Hf2CoN (Cmcm)

Hf2CoN was built from Hf2ZnN (Cmcm) by replacing Zn by Co.

r2SCAN: meta-GGA DFT (our DFT code), gave the structure
HSE06: hybrid DFT (our DFT code), relaxed for itself
PBEsol: plane-wave DFT (our DFT code), relaxed for itself
PET-OMat-S: machine-learned potential, relaxed for itself

Computing times, on virtual CPUs of a shared AMD EPYC server
Method | k-points | One run
r2SCAN (our DFT code) | 12×9×12 | 86 s on 2 CPUs
PBEsol (our DFT code) | 12×9×12 | 1.8 min on 1 CPU
mBEEF (VASP) | 12×9×12 | not given
r2SCAN (our DFT code, second run) | 12×9×12 | 93 s on 1 CPU
HSE06 (our DFT code) | 10×7×10 | 38 s on 16 CPUs
PET-OMat-S | n/a | under 1 s on 1 CPU
PBEsol+DMFT (w2dynamics) | 12×8×12 | not given
One run is the wall time to compute the 8-atom cell from scratch, at fixed geometry with those k-points, plus any analysis of its bands, orbitals and charges, which differs between methods. DMFT's k-points and times are for primitive cells, which can have fewer atoms, and one run covers its bands and all the iterations of its loop.

The properties listed below are for a state with no moment on Co. HSE06 tends to make a metal's bands too wide and its moments too large, so a GGA is often nearer to measurement. The density of states is a broadened average over interpolated bands, and can be 20% or more from the value at the Fermi level itself.

Property | Method and value
Formation energy (eV/atom) | r2SCAN gives −0.947, HSE06 gives −0.794, PBEsol gives −1.016, PET-OMat-S gives −1.004
Volume per atom (Å³) | r2SCAN gives 13.78, HSE06 gives 13.74, PBEsol gives 13.54, PET-OMat-S gives 14.02
Density of states at E_F (states/eV per atom) | r2SCAN gives 0.62, HSE06 gives 0.37, PBEsol gives 0.70
Highest phonon at Γ (cm⁻¹) | r2SCAN gives 488, PBEsol gives 507, PET-OMat-S gives 498

It has no band gap in r2SCAN, and the states at the Fermi level are mainly Hf d and Co d. It has none in HSE06 either. Dynamical mean-field theory (PBEsol+DMFT in w2dynamics; U = 8.1 eV and J = 0.88 eV on Co d; a static U of 6 eV on N p) describes the paramagnet at 600 K. Such results depend on U and J, and some true Mott insulators stay metals. The paramagnet is a Fermi liquid. It has a mass enhancement of 1.3 and no large unscreened d moment.

At 0 K, r2SCAN finds no imaginary vibration at the zone centre, though PBEsol finds it unstable against strain.

Orthorhombic, Cmcm (No. 63), with a = 3.129 Å, b = 15.788 Å, c = 4.464 Å
N 4c (0, 0.3007, 1/4)
Co 4c (0, 0.5423, 1/4)
Hf 4c (0, 0.0887, 3/4), 4c (0, 0.7013, 1/4)